Relaxed structures: WMoSe3Te

One point defect at a time was put into WMoSe3Te: Se vacancy (site 2 of 3); W vacancy. The perfect cell has 24 atoms. Its lattice was held, and the atoms relaxed.

A neutral Se vacancy (site 2 of 3) in WMoSe3Te (P3m1), 24-atom cell, relaxed in PBE+D3(BJ) (VASP):
{"group": "P3m1", "cell": {"a": 6.662, "c": 13.012}, "sites": [["Mo", "1a", 0, 0, 0.7608], ["Mo", "3d", 0.5001, 0.0001, 0.76], ["Se", "1a", 0, 0, 0.1134], ["Se", "1b", "1/3", "2/3", 0.8862], ["Se", "3d", 0.0007, 0.5004, 0.3738], ["Se", "3d", 0.334, 0.167, 0.8863], ["Se", "3d", 0.5032, 0.0065, 0.1207], ["Te", "1b", "1/3", "2/3", 0.6142], ["Te", "3d", 0.3322, 0.1661, 0.6141], ["W", "1b", "1/3", "2/3", 0.2469], ["W", "3d", 0.3167, 0.1584, 0.2466]]}

A neutral W vacancy in WMoSe3Te (P3m1), 24-atom cell, spin-polarized, relaxed in PBE+D3(BJ) (VASP):
{"group": "P3m1", "cell": {"a": 6.662, "c": 13.012}, "sites": [["Mo", "1c", "2/3", "1/3", 0.7608], ["Mo", "3d", 0.1668, 0.3336, 0.7605], ["Se", "1a", 0, 0, 0.8862], ["Se", "1c", "2/3", "1/3", 0.121], ["Se", "1c", "2/3", "1/3", 0.3704], ["Se", "3d", 0.0001, 0.5001, 0.8868], ["Se", "3d", 0.1657, 0.3313, 0.1195], ["Se", "3d", 0.1664, 0.3328, 0.3737], ["Te", "1a", 0, 0, 0.6146], ["Te", "3d", 0.5002, 0.0004, 0.614], ["W", "3d", 0.0103, 0.5052, 0.2458]]}
